Relaxed structures: Zr2Ag

In Zr2Ag, every Zr atom was replaced by Ti or Hf. Each began in the structure of Zr2Ag, and the atoms and the lattice relaxed within its symmetry.

Ti2Ag (I4/mmm), relaxed in optB88-vdW (VASP):
{"group": "I4/mmm", "cell": {"a": 2.909, "c": 12.119}, "sites": [["Ag", "2a", 0, 0, 0], ["Ti", "4e", 0, 0, 0.3271]]}

Ti2Ag (I4/mmm), relaxed in AM05 (SIESTA):
{"group": "I4/mmm", "cell": {"a": 2.908, "c": 11.824}, "sites": [["Ag", "2a", 0, 0, 0], ["Ti", "4e", 0, 0, 0.3285]]}

Hf2Ag (I4/mmm), relaxed in optB88-vdW (VASP):
{"group": "I4/mmm", "cell": {"a": 3.207, "c": 11.948}, "sites": [["Ag", "2a", 0, 0, 0], ["Hf", "4e", 0, 0, 0.3345]]}

Ti2Ag (I4/mmm), held on the lattice of Zr2Ag, relaxed in PBEsol (GPAW):
{"group": "I4/mmm", "cell": {"a": 3.215, "c": 11.898}, "sites": [["Ag", "2a", 0, 0, 0], ["Ti", "4e", 0, 0, 0.3269]]}

Ti2Ag (I4/mmm), held on the lattice of Zr2Ag, relaxed in optB88-vdW (VASP):
{"group": "I4/mmm", "cell": {"a": 3.258, "c": 12.018}, "sites": [["Ag", "2a", 0, 0, 0], ["Ti", "4e", 0, 0, 0.3247]]}

Ti2Ag (I4/mmm), held on the lattice of Zr2Ag, relaxed in r2SCAN (VASP):
{"group": "I4/mmm", "cell": {"a": 3.262, "c": 12.008}, "sites": [["Ag", "2a", 0, 0, 0], ["Ti", "4e", 0, 0, 0.3265]]}

Ti2Ag (I4/mmm), held on the lattice of Zr2Ag, relaxed in AM05 (SIESTA):
{"group": "I4/mmm", "cell": {"a": 3.224, "c": 11.898}, "sites": [["Ag", "2a", 0, 0, 0], ["Ti", "4e", 0, 0, 0.3263]]}
